Relaxed structures: ScCuOS

Films of ScCuOS were cut with (100) or (101) faces. Each has the bulk's composition, and bare surfaces. Indices refer to the conventional cell of the ordered crystal (P4/nmm). The in-plane lattice was held at the bulk's, and all atoms relaxed.

The (100) surface of ScCuOS (P4/nmm), 12.6 Å film, relaxed in PBEsol (our DFT code):
28
Lattice="3.6019 0 0 0 8.128 0 0 0 23.8057" pbc="T T F"
O 0 3.594 6.292
S 1.801 6.683 6.263
Sc 1.801 2.76 6.751
Cu 0 7.934 6.813
Sc 0 5.02 7.819
O 1.801 4.122 8.147
S 0 1.504 8.264
Cu 1.801 7.332 8.359
O 0 4.348 9.954
Cu 0 0.165 10.054
Sc 1.801 3.335 10.105
S 1.801 6.857 10.42
Cu 1.801 0.542 11.903
S 0 1.909 11.903
O 1.801 4.278 11.903
Sc 0 5.328 11.903
S 1.801 6.857 13.386
Sc 1.801 3.335 13.701
Cu 0 0.165 13.751
O 0 4.348 13.852
Cu 1.801 7.332 15.446
S 0 1.504 15.542
O 1.801 4.122 15.659
Sc 0 5.02 15.987
Cu 0 7.934 16.993
Sc 1.801 2.76 17.054
O 0 3.594 17.514
S 1.801 6.683 17.543

The (100) surface of ScCuOS (P4/nmm), 12.6 Å film, relaxed in LDA (CP2K):
28
Lattice="3.5635 0 0 0 8.0701 0 0 0 23.8057" pbc="T T F"
S 1.782 6.619 6.304
O 0 3.586 6.353
Sc 1.782 2.752 6.798
Cu 0 7.888 6.846
Sc 0 5.004 7.874
O 1.782 4.099 8.189
S 0 1.505 8.305
Cu 1.782 7.293 8.387
O 0 4.312 9.975
Cu 0 0.155 10.078
Sc 1.782 3.292 10.119
S 1.782 6.784 10.432
Cu 1.782 0.524 11.903
S 0 1.898 11.903
O 1.782 4.235 11.903
Sc 0 5.28 11.903
S 1.782 6.784 13.374
Cu 0 0.155 13.728
Sc 1.782 3.292 13.686
O 0 4.312 13.831
Cu 1.782 7.293 15.418
S 0 1.505 15.5
O 1.782 4.099 15.617
Sc 0 5.004 15.932
Sc 1.782 2.752 17.008
Cu 0 7.888 16.959
O 0 3.586 17.453
S 1.782 6.619 17.502
